Relaxed structures: Ge2Ga2Te5

In Ge2Ga2Te5, every Ge atom was replaced by Sn or Pb. Each began in the structure of Ge2Ga2Te5, and the atoms and the lattice relaxed within its symmetry.

Ge2Ga2Te5 (P-3m1), unstable to distortion according to a learned potential, relaxed in LDA (SIESTA):
{"group": "P-3m1", "cell": {"a": 4.073, "c": 16.221}, "sites": [["Ga", "2c", 0, 0, 0.3283], ["Ge", "2d", "1/3", "2/3", 0.8914], ["Te", "1a", 0, 0, 0], ["Te", "2d", "1/3", "2/3", 0.2106], ["Te", "2d", "1/3", "2/3", 0.5872]]}

Sn2Ga2Te5 (P-3m1), relaxed in r2SCAN+rVV10 (VASP):
{"group": "P-3m1", "cell": {"a": 4.181, "c": 17.328}, "sites": [["Ga", "2c", 0, 0, 0.3344], ["Sn", "2d", "1/3", "2/3", 0.8854], ["Te", "1a", 0, 0, 0], ["Te", "2d", "1/3", "2/3", 0.2196], ["Te", "2d", "1/3", "2/3", 0.5906]]}

Sn2Ga2Te5 (P-3m1), relaxed in rev-vdW-DF2 (Quantum ESPRESSO):
{"group": "P-3m1", "cell": {"a": 4.219, "c": 17.098}, "sites": [["Ga", "2c", 0, 0, 0.3405], ["Sn", "2d", "1/3", "2/3", 0.8833], ["Te", "1a", 0, 0, 0], ["Te", "2d", "1/3", "2/3", 0.2233], ["Te", "2d", "1/3", "2/3", 0.5812]]}

Sn2Ga2Te5 (P-3m1), relaxed in LDA (SIESTA):
{"group": "P-3m1", "cell": {"a": 4.161, "c": 16.763}, "sites": [["Ga", "2c", 0, 0, 0.34], ["Sn", "2d", "1/3", "2/3", 0.8831], ["Te", "1a", 0, 0, 0], ["Te", "2d", "1/3", "2/3", 0.2256], ["Te", "2d", "1/3", "2/3", 0.5804]]}

Pb2Ga2Te5 (P-3m1), unstable to distortion according to a learned potential, relaxed in r2SCAN+rVV10 (VASP) (doubtful: two programs disagree under rev-vdW-DF2):
{"group": "P-3m1", "cell": {"a": 4.212, "c": 17.658}, "sites": [["Ga", "2c", 0, 0, 0.3373], ["Pb", "2d", "1/3", "2/3", 0.8831], ["Te", "1a", 0, 0, 0], ["Te", "2d", "1/3", "2/3", 0.2326], ["Te", "2d", "1/3", "2/3", 0.5879]]}

Pb2Ga2Te5 (P-3m1), unstable to distortion according to a learned potential, relaxed in rev-vdW-DF2 (Quantum ESPRESSO) (doubtful: it relaxed to a cell whose proportions differ from the given one's by over 8%):
{"group": "P-3m1", "cell": {"a": 4.315, "c": 16.69}, "sites": [["Ga", "2c", 0, 0, 0.3486], ["Pb", "2d", "1/3", "2/3", 0.8788], ["Te", "1a", 0, 0, 0], ["Te", "2d", "1/3", "2/3", 0.2426], ["Te", "2d", "1/3", "2/3", 0.5685]]}

Pb2Ga2Te5 (P-3m1), unstable to distortion according to a learned potential, relaxed in LDA (SIESTA):
{"group": "P-3m1", "cell": {"a": 4.233, "c": 16.546}, "sites": [["Ga", "2c", 0, 0, 0.3473], ["Pb", "2d", "1/3", "2/3", 0.879], ["Te", "1a", 0, 0, 0], ["Te", "2d", "1/3", "2/3", 0.2429], ["Te", "2d", "1/3", "2/3", 0.5696]]}

Sn2Ga2Te5 (P-3m1), held on the lattice of Ge2Ga2Te5, relaxed in r2SCAN+rVV10 (VASP):
{"group": "P-3m1", "cell": {"a": 4.088, "c": 16.761}, "sites": [["Ga", "2c", 0, 0, 0.3392], ["Sn", "2d", "1/3", "2/3", 0.8831], ["Te", "1a", 0, 0, 0], ["Te", "2d", "1/3", "2/3", 0.2258], ["Te", "2d", "1/3", "2/3", 0.5819]]}

Sn2Ga2Te5 (P-3m1), held on the lattice of Ge2Ga2Te5, relaxed in rev-vdW-DF2 (Quantum ESPRESSO):
{"group": "P-3m1", "cell": {"a": 4.12, "c": 16.564}, "sites": [["Ga", "2c", 0, 0, 0.3419], ["Sn", "2d", "1/3", "2/3", 0.8819], ["Te", "1a", 0, 0, 0], ["Te", "2d", "1/3", "2/3", 0.2292], ["Te", "2d", "1/3", "2/3", 0.5754]]}

Sn2Ga2Te5 (P-3m1), held on the lattice of Ge2Ga2Te5, relaxed in LDA (SIESTA):
{"group": "P-3m1", "cell": {"a": 4.073, "c": 16.22}, "sites": [["Ga", "2c", 0, 0, 0.3421], ["Sn", "2d", "1/3", "2/3", 0.8817], ["Te", "1a", 0, 0, 0], ["Te", "2d", "1/3", "2/3", 0.2314], ["Te", "2d", "1/3", "2/3", 0.5738]]}
